Relaxed structures: Sn3Ge4C

Hydrostatic pressure was applied to Sn3Ge4C. The atoms and the lattice relaxed at each pressure.

Sn3Ge4C (P3m1), relaxed in AM05 (VASP):
{"group": "P3m1", "cell": {"a": 4.051, "c": 13.544}, "sites": [["C", "1a", 0, 0, 0.8404], ["Ge", "1a", 0, 0, 0.6908], ["Ge", "1b", "1/3", "2/3", 0.0809], ["Ge", "1b", "1/3", "2/3", 0.4158], ["Ge", "1c", "2/3", "1/3", 0.1414], ["Sn", "1b", "1/3", "2/3", 0.6085], ["Sn", "1b", "1/3", "2/3", 0.884], ["Sn", "1c", "2/3", "1/3", 0.3382]]}

Sn3Ge4C (P3m1), relaxed in BEEF-vdW (VASP):
{"group": "P3m1", "cell": {"a": 4.133, "c": 13.785}, "sites": [["C", "1a", 0, 0, 0.8388], ["Ge", "1a", 0, 0, 0.6909], ["Ge", "1b", "1/3", "2/3", 0.0815], ["Ge", "1b", "1/3", "2/3", 0.4157], ["Ge", "1c", "2/3", "1/3", 0.1412], ["Sn", "1b", "1/3", "2/3", 0.6088], ["Sn", "1b", "1/3", "2/3", 0.8843], ["Sn", "1c", "2/3", "1/3", 0.3389]]}

Sn3Ge4C (P3m1), relaxed in r2SCAN+D3(BJ) (our DFT code):
{"group": "P3m1", "cell": {"a": 4.032, "c": 13.471}, "sites": [["C", "1a", 0, 0, 0.8396], ["Ge", "1a", 0, 0, 0.6904], ["Ge", "1b", "1/3", "2/3", 0.0816], ["Ge", "1b", "1/3", "2/3", 0.4156], ["Ge", "1c", "2/3", "1/3", 0.1416], ["Sn", "1b", "1/3", "2/3", 0.6082], ["Sn", "1b", "1/3", "2/3", 0.8847], ["Sn", "1c", "2/3", "1/3", 0.3383]]}

Sn3Ge4C (P3m1), relaxed in HSE06 (our DFT code):
{"group": "P3m1", "cell": {"a": 4.047, "c": 13.5}, "sites": [["C", "1a", 0, 0, 0.8397], ["Ge", "1a", 0, 0, 0.6908], ["Ge", "1b", "1/3", "2/3", 0.0812], ["Ge", "1b", "1/3", "2/3", 0.4156], ["Ge", "1c", "2/3", "1/3", 0.1416], ["Sn", "1b", "1/3", "2/3", 0.6087], ["Sn", "1b", "1/3", "2/3", 0.8839], ["Sn", "1c", "2/3", "1/3", 0.3385]]}

Sn3Ge4C (P3m1), relaxed in HISS (our DFT code):
{"group": "P3m1", "cell": {"a": 4.017, "c": 13.4}, "sites": [["C", "1a", 0, 0, 0.839], ["Ge", "1a", 0, 0, 0.6893], ["Ge", "1b", "1/3", "2/3", 0.0818], ["Ge", "1b", "1/3", "2/3", 0.4153], ["Ge", "1c", "2/3", "1/3", 0.1421], ["Sn", "1b", "1/3", "2/3", 0.6087], ["Sn", "1b", "1/3", "2/3", 0.8848], ["Sn", "1c", "2/3", "1/3", 0.339]]}

Sn3Ge4C (P3m1), relaxed in rev-vdW-DF2 (CP2K):
{"group": "P3m1", "cell": {"a": 4.124, "c": 13.757}, "sites": [["C", "1a", 0, 0, 0.8387], ["Ge", "1a", 0, 0, 0.6898], ["Ge", "1b", "1/3", "2/3", 0.0819], ["Ge", "1b", "1/3", "2/3", 0.4152], ["Ge", "1c", "2/3", "1/3", 0.1416], ["Sn", "1b", "1/3", "2/3", 0.6085], ["Sn", "1b", "1/3", "2/3", 0.8854], ["Sn", "1c", "2/3", "1/3", 0.339]]}

Sn3Ge4C (P3m1), at 1.5 GPa, relaxed in r2SCAN (our DFT code):
{"group": "P3m1", "cell": {"a": 4.018, "c": 13.441}, "sites": [["C", "1a", 0, 0, 0.84], ["Ge", "1a", 0, 0, 0.6907], ["Ge", "1b", "1/3", "2/3", 0.0814], ["Ge", "1b", "1/3", "2/3", 0.4157], ["Ge", "1c", "2/3", "1/3", 0.1415], ["Sn", "1b", "1/3", "2/3", 0.6081], ["Sn", "1b", "1/3", "2/3", 0.8846], ["Sn", "1c", "2/3", "1/3", 0.338]]}

Sn3Ge4C (P3m1), at 1.5 GPa, relaxed in PBEsol (our DFT code):
{"group": "P3m1", "cell": {"a": 4.002, "c": 13.418}, "sites": [["C", "1a", 0, 0, 0.8408], ["Ge", "1a", 0, 0, 0.6916], ["Ge", "1b", "1/3", "2/3", 0.0808], ["Ge", "1b", "1/3", "2/3", 0.416], ["Ge", "1c", "2/3", "1/3", 0.141], ["Sn", "1b", "1/3", "2/3", 0.6082], ["Sn", "1b", "1/3", "2/3", 0.8842], ["Sn", "1c", "2/3", "1/3", 0.3373]]}

Sn3Ge4C (P3m1), at 1.5 GPa, relaxed in r2SCAN+D3(BJ) (our DFT code):
{"group": "P3m1", "cell": {"a": 4.001, "c": 13.391}, "sites": [["C", "1a", 0, 0, 0.8403], ["Ge", "1a", 0, 0, 0.6908], ["Ge", "1b", "1/3", "2/3", 0.0814], ["Ge", "1b", "1/3", "2/3", 0.4157], ["Ge", "1c", "2/3", "1/3", 0.1414], ["Sn", "1b", "1/3", "2/3", 0.6079], ["Sn", "1b", "1/3", "2/3", 0.8848], ["Sn", "1c", "2/3", "1/3", 0.3377]]}

Sn3Ge4C (P3m1), at 1.5 GPa, relaxed in HSE06 (our DFT code):
{"group": "P3m1", "cell": {"a": 4.016, "c": 13.418}, "sites": [["C", "1a", 0, 0, 0.8402], ["Ge", "1a", 0, 0, 0.6909], ["Ge", "1b", "1/3", "2/3", 0.0811], ["Ge", "1b", "1/3", "2/3", 0.4156], ["Ge", "1c", "2/3", "1/3", 0.1415], ["Sn", "1b", "1/3", "2/3", 0.6085], ["Sn", "1b", "1/3", "2/3", 0.8841], ["Sn", "1c", "2/3", "1/3", 0.3381]]}

Sn3Ge4C (P3m1), at 1.5 GPa, relaxed in HISS (our DFT code):
{"group": "P3m1", "cell": {"a": 3.99, "c": 13.326}, "sites": [["C", "1a", 0, 0, 0.8396], ["Ge", "1a", 0, 0, 0.6895], ["Ge", "1b", "1/3", "2/3", 0.0817], ["Ge", "1b", "1/3", "2/3", 0.4154], ["Ge", "1c", "2/3", "1/3", 0.1419], ["Sn", "1b", "1/3", "2/3", 0.6085], ["Sn", "1b", "1/3", "2/3", 0.8849], ["Sn", "1c", "2/3", "1/3", 0.3385]]}

Sn3Ge4C (P3m1), at 1.5 GPa, relaxed in rev-vdW-DF2 (CP2K):
{"group": "P3m1", "cell": {"a": 4.085, "c": 13.65}, "sites": [["C", "1a", 0, 0, 0.8394], ["Ge", "1a", 0, 0, 0.6899], ["Ge", "1b", "1/3", "2/3", 0.0817], ["Ge", "1b", "1/3", "2/3", 0.4153], ["Ge", "1c", "2/3", "1/3", 0.1416], ["Sn", "1b", "1/3", "2/3", 0.6082], ["Sn", "1b", "1/3", "2/3", 0.8855], ["Sn", "1c", "2/3", "1/3", 0.3385]]}

Sn3Ge4C (P3m1), at 3 GPa, relaxed in r2SCAN (our DFT code):
{"group": "P3m1", "cell": {"a": 3.99, "c": 13.368}, "sites": [["C", "1a", 0, 0, 0.8405], ["Ge", "1a", 0, 0, 0.691], ["Ge", "1b", "1/3", "2/3", 0.0813], ["Ge", "1b", "1/3", "2/3", 0.4158], ["Ge", "1c", "2/3", "1/3", 0.1413], ["Sn", "1b", "1/3", "2/3", 0.6079], ["Sn", "1b", "1/3", "2/3", 0.8848], ["Sn", "1c", "2/3", "1/3", 0.3375]]}

Sn3Ge4C (P3m1), at 3 GPa, relaxed in PBEsol (our DFT code):
{"group": "P3m1", "cell": {"a": 3.974, "c": 13.342}, "sites": [["C", "1a", 0, 0, 0.8414], ["Ge", "1a", 0, 0, 0.6919], ["Ge", "1b", "1/3", "2/3", 0.0806], ["Ge", "1b", "1/3", "2/3", 0.4162], ["Ge", "1c", "2/3", "1/3", 0.1409], ["Sn", "1b", "1/3", "2/3", 0.608], ["Sn", "1b", "1/3", "2/3", 0.8843], ["Sn", "1c", "2/3", "1/3", 0.3368]]}

Sn3Ge4C (P3m1), at 3 GPa, relaxed in r2SCAN+D3(BJ) (our DFT code):
{"group": "P3m1", "cell": {"a": 3.973, "c": 13.319}, "sites": [["C", "1a", 0, 0, 0.8408], ["Ge", "1a", 0, 0, 0.6911], ["Ge", "1b", "1/3", "2/3", 0.0812], ["Ge", "1b", "1/3", "2/3", 0.4158], ["Ge", "1c", "2/3", "1/3", 0.1412], ["Sn", "1b", "1/3", "2/3", 0.6077], ["Sn", "1b", "1/3", "2/3", 0.8849], ["Sn", "1c", "2/3", "1/3", 0.3372]]}

Sn3Ge4C (P3m1), at 3 GPa, relaxed in HSE06 (our DFT code):
{"group": "P3m1", "cell": {"a": 3.988, "c": 13.345}, "sites": [["C", "1a", 0, 0, 0.8408], ["Ge", "1a", 0, 0, 0.691], ["Ge", "1b", "1/3", "2/3", 0.081], ["Ge", "1b", "1/3", "2/3", 0.4157], ["Ge", "1c", "2/3", "1/3", 0.1414], ["Sn", "1b", "1/3", "2/3", 0.6083], ["Sn", "1b", "1/3", "2/3", 0.8842], ["Sn", "1c", "2/3", "1/3", 0.3376]]}

Sn3Ge4C (P3m1), at 3 GPa, relaxed in HISS (our DFT code):
{"group": "P3m1", "cell": {"a": 3.964, "c": 13.259}, "sites": [["C", "1a", 0, 0, 0.8401], ["Ge", "1a", 0, 0, 0.6897], ["Ge", "1b", "1/3", "2/3", 0.0816], ["Ge", "1b", "1/3", "2/3", 0.4155], ["Ge", "1c", "2/3", "1/3", 0.1418], ["Sn", "1b", "1/3", "2/3", 0.6083], ["Sn", "1b", "1/3", "2/3", 0.885], ["Sn", "1c", "2/3", "1/3", 0.3381]]}

Sn3Ge4C (P3m1), at 3 GPa, relaxed in rev-vdW-DF2 (CP2K):
{"group": "P3m1", "cell": {"a": 4.051, "c": 13.557}, "sites": [["C", "1a", 0, 0, 0.84], ["Ge", "1a", 0, 0, 0.6901], ["Ge", "1b", "1/3", "2/3", 0.0814], ["Ge", "1b", "1/3", "2/3", 0.4154], ["Ge", "1c", "2/3", "1/3", 0.1416], ["Sn", "1b", "1/3", "2/3", 0.608], ["Sn", "1b", "1/3", "2/3", 0.8855], ["Sn", "1c", "2/3", "1/3", 0.338]]}

Sn3Ge4C (P3m1), at 6 GPa, relaxed in r2SCAN (our DFT code):
{"group": "P3m1", "cell": {"a": 3.94, "c": 13.241}, "sites": [["C", "1a", 0, 0, 0.8415], ["Ge", "1a", 0, 0, 0.6915], ["Ge", "1b", "1/3", "2/3", 0.081], ["Ge", "1b", "1/3", "2/3", 0.416], ["Ge", "1c", "2/3", "1/3", 0.141], ["Sn", "1b", "1/3", "2/3", 0.6075], ["Sn", "1b", "1/3", "2/3", 0.885], ["Sn", "1c", "2/3", "1/3", 0.3366]]}

Sn3Ge4C (P3m1), at 6 GPa, relaxed in PBEsol (our DFT code):
{"group": "P3m1", "cell": {"a": 3.922, "c": 13.214}, "sites": [["C", "1a", 0, 0, 0.8425], ["Ge", "1a", 0, 0, 0.6924], ["Ge", "1b", "1/3", "2/3", 0.0802], ["Ge", "1b", "1/3", "2/3", 0.4163], ["Ge", "1c", "2/3", "1/3", 0.1406], ["Sn", "1b", "1/3", "2/3", 0.6076], ["Sn", "1b", "1/3", "2/3", 0.8845], ["Sn", "1c", "2/3", "1/3", 0.3358]]}

Sn3Ge4C (P3m1), at 6 GPa, relaxed in AM05 (VASP):
{"group": "P3m1", "cell": {"a": 3.936, "c": 13.251}, "sites": [["C", "1a", 0, 0, 0.8428], ["Ge", "1a", 0, 0, 0.6921], ["Ge", "1b", "1/3", "2/3", 0.08], ["Ge", "1b", "1/3", "2/3", 0.4162], ["Ge", "1c", "2/3", "1/3", 0.1408], ["Sn", "1b", "1/3", "2/3", 0.6076], ["Sn", "1b", "1/3", "2/3", 0.8843], ["Sn", "1c", "2/3", "1/3", 0.3361]]}

Sn3Ge4C (P3m1), at 6 GPa, relaxed in BEEF-vdW (VASP):
{"group": "P3m1", "cell": {"a": 3.995, "c": 13.431}, "sites": [["C", "1a", 0, 0, 0.8414], ["Ge", "1a", 0, 0, 0.6919], ["Ge", "1b", "1/3", "2/3", 0.0805], ["Ge", "1b", "1/3", "2/3", 0.4162], ["Ge", "1c", "2/3", "1/3", 0.1409], ["Sn", "1b", "1/3", "2/3", 0.608], ["Sn", "1b", "1/3", "2/3", 0.8845], ["Sn", "1c", "2/3", "1/3", 0.3367]]}

Sn3Ge4C (P3m1), at 6 GPa, relaxed in r2SCAN+D3(BJ) (our DFT code):
{"group": "P3m1", "cell": {"a": 3.924, "c": 13.193}, "sites": [["C", "1a", 0, 0, 0.8418], ["Ge", "1a", 0, 0, 0.6916], ["Ge", "1b", "1/3", "2/3", 0.0809], ["Ge", "1b", "1/3", "2/3", 0.416], ["Ge", "1c", "2/3", "1/3", 0.1409], ["Sn", "1b", "1/3", "2/3", 0.6074], ["Sn", "1b", "1/3", "2/3", 0.8849], ["Sn", "1c", "2/3", "1/3", 0.3363]]}

Sn3Ge4C (P3m1), at 6 GPa, relaxed in HSE06 (our DFT code):
{"group": "P3m1", "cell": {"a": 3.939, "c": 13.218}, "sites": [["C", "1a", 0, 0, 0.8417], ["Ge", "1a", 0, 0, 0.6914], ["Ge", "1b", "1/3", "2/3", 0.0808], ["Ge", "1b", "1/3", "2/3", 0.4158], ["Ge", "1c", "2/3", "1/3", 0.1411], ["Sn", "1b", "1/3", "2/3", 0.6079], ["Sn", "1b", "1/3", "2/3", 0.8845], ["Sn", "1c", "2/3", "1/3", 0.3368]]}

Sn3Ge4C (P3m1), at 6 GPa, relaxed in HISS (our DFT code):
{"group": "P3m1", "cell": {"a": 3.919, "c": 13.142}, "sites": [["C", "1a", 0, 0, 0.8409], ["Ge", "1a", 0, 0, 0.6901], ["Ge", "1b", "1/3", "2/3", 0.0813], ["Ge", "1b", "1/3", "2/3", 0.4157], ["Ge", "1c", "2/3", "1/3", 0.1416], ["Sn", "1b", "1/3", "2/3", 0.6079], ["Sn", "1b", "1/3", "2/3", 0.8851], ["Sn", "1c", "2/3", "1/3", 0.3373]]}

Sn3Ge4C (P3m1), at 6 GPa, relaxed in rev-vdW-DF2 (CP2K):
{"group": "P3m1", "cell": {"a": 3.991, "c": 13.399}, "sites": [["C", "1a", 0, 0, 0.841], ["Ge", "1a", 0, 0, 0.6905], ["Ge", "1b", "1/3", "2/3", 0.081], ["Ge", "1b", "1/3", "2/3", 0.4156], ["Ge", "1c", "2/3", "1/3", 0.1414], ["Sn", "1b", "1/3", "2/3", 0.6076], ["Sn", "1b", "1/3", "2/3", 0.8857], ["Sn", "1c", "2/3", "1/3", 0.3372]]}
